Relaxed structures: LiAl3

Films of LiAl3 with (100) faces were cut to different thicknesses. Each has the bulk's composition, and bare surfaces. The in-plane lattice was held at the bulk's, and all atoms relaxed.

The (100) surface of LiAl3 (I4/mmm), 6.1 Å film, relaxed in PBE (VASP):
12
Lattice="8.0394 0 0 0 4.0356 0 0 0 17.0355" pbc="T T F"
Li 4.02 2.018 6.296
Al 0 2.018 6.509
Al 1.898 0 6.576
Al 6.142 0 6.576
Li 0 0 8.518
Al 4.02 0 8.518
Al 2.036 2.018 8.518
Al 6.004 2.018 8.518
Al 1.898 0 10.459
Al 6.142 0 10.459
Al 0 2.018 10.527
Li 4.02 2.018 10.74

The (100) surface of LiAl3 (I4/mmm), 8.1 Å film, relaxed in PBE (VASP):
16
Lattice="8.0394 0 0 0 4.0356 0 0 0 19.0533" pbc="T T F"
Li 4.02 2.018 6.252
Al 0 2.018 6.517
Al 1.825 0 6.552
Al 6.214 0 6.552
Al 4.02 0 8.344
Al 1.97 2.018 8.519
Al 6.07 2.018 8.519
Li 0 0 8.662
Li 4.02 2.018 10.391
Al 2.05 0 10.534
Al 5.989 0 10.534
Al 0 2.018 10.71
Al 4.02 0 12.536
Al 2.194 2.018 12.502
Al 5.845 2.018 12.502
Li 0 0 12.801

The (100) surface of LiAl3 (I4/mmm), 10.1 Å film, relaxed in PBE (VASP):
20
Lattice="8.0394 0 0 0 4.0356 0 0 0 21.0711" pbc="T T F"
Li 4.02 2.018 6.183
Al 1.857 0 6.514
Al 6.182 0 6.514
Al 0 2.018 6.512
Al 4.02 0 8.356
Al 2.018 2.018 8.487
Al 6.021 2.018 8.487
Li 0 0 8.624
Al 2.096 0 10.536
Al 5.943 0 10.536
Al 0 2.018 10.536
Li 4.02 2.018 10.536
Li 0 0 12.447
Al 2.018 2.018 12.584
Al 6.021 2.018 12.584
Al 4.02 0 12.715
Al 1.857 0 14.557
Al 6.182 0 14.557
Al 0 2.018 14.559
Li 4.02 2.018 14.888

The (100) surface of LiAl3 (I4/mmm), 12.1 Å film, relaxed in PBE (VASP):
24
Lattice="8.0394 0 0 0 4.0356 0 0 0 23.0888" pbc="T T F"
Li 4.02 2.018 6.178
Al 1.838 0 6.502
Al 6.201 0 6.502
Al 0 2.018 6.497
Al 4.02 0 8.334
Al 2.007 2.018 8.477
Al 6.032 2.018 8.477
Li 0 0 8.59
Al 2.04 0 10.506
Al 5.999 0 10.506
Li 4.02 2.018 10.497
Al 0 2.018 10.564
Al 4.02 0 12.525
Li 0 0 12.592
Al 1.979 2.018 12.583
Al 6.06 2.018 12.583
Li 4.02 2.018 14.499
Al 2.013 0 14.612
Al 6.027 0 14.612
Al 0 2.018 14.755
Al 4.02 0 16.592
Al 2.182 2.018 16.587
Al 5.858 2.018 16.587
Li 0 0 16.911
